Relaxed structures: Pb2AsTaO6

A uniaxial stress strained Pb2AsTaO6 along [001]. Positive strain is tensile. Indices refer to the conventional cell of the ordered crystal (Amm2). The atoms and the rest of the lattice relaxed, so that the only stress is the imposed one.

Pb2AsTaO6 (Amm2), -2% uniaxial strain along [001], relaxed in PBEsol (VASP):
{"group": "Amm2", "cell": {"a": 8.181, "b": 5.786, "c": 6.07}, "sites": [["As", "2b", 0.5, 0, 0.5096], ["O", "4c", 0.2316, 0, 0.5606], ["O", "4d", 0, 0.2498, 0.286], ["O", "4e", 0.5, 0.2385, 0.3205], ["Pb", "4c", 0.274, 0, 0.9426], ["Ta", "2a", 0, 0, 0.485]]}

Pb2AsTaO6 (Amm2), -1% uniaxial strain along [001], relaxed in PBEsol (VASP):
{"group": "Amm2", "cell": {"a": 8.165, "b": 5.78, "c": 6.132}, "sites": [["As", "2b", 0.5, 0, 0.5091], ["O", "4c", 0.2314, 0, 0.5615], ["O", "4d", 0, 0.2496, 0.2874], ["O", "4e", 0.5, 0.2386, 0.3218], ["Pb", "4c", 0.2734, 0, 0.9397], ["Ta", "2a", 0, 0, 0.4841]]}

Pb2AsTaO6 (Amm2), +1% uniaxial strain along [001], relaxed in PBEsol (VASP):
{"group": "Amm2", "cell": {"a": 8.132, "b": 5.774, "c": 6.256}, "sites": [["As", "2b", 0.5, 0, 0.5082], ["O", "4c", 0.2308, 0, 0.5631], ["O", "4d", 0, 0.249, 0.2901], ["O", "4e", 0.5, 0.2385, 0.3245], ["Pb", "4c", 0.2723, 0, 0.934], ["Ta", "2a", 0, 0, 0.4823]]}

Pb2AsTaO6 (Amm2), +2% uniaxial strain along [001], relaxed in PBEsol (VASP):
{"group": "Amm2", "cell": {"a": 8.117, "b": 5.773, "c": 6.318}, "sites": [["As", "2b", 0.5, 0, 0.5078], ["O", "4c", 0.2305, 0, 0.5639], ["O", "4d", 0, 0.2487, 0.2915], ["O", "4e", 0.5, 0.2383, 0.3259], ["Pb", "4c", 0.2718, 0, 0.9311], ["Ta", "2a", 0, 0, 0.4814]]}

Pb2AsTaO6 (Amm2), +2% uniaxial strain along [001], other dimensions held, relaxed in PBEsol (VASP):
{"group": "Amm2", "cell": {"a": 8.148, "b": 5.776, "c": 6.318}, "sites": [["As", "2b", 0.5, 0, 0.5074], ["O", "4c", 0.2301, 0, 0.5638], ["O", "4d", 0, 0.2487, 0.2923], ["O", "4e", 0.5, 0.2384, 0.3259], ["Pb", "4c", 0.2719, 0, 0.9303], ["Ta", "2a", 0, 0, 0.4821]]}
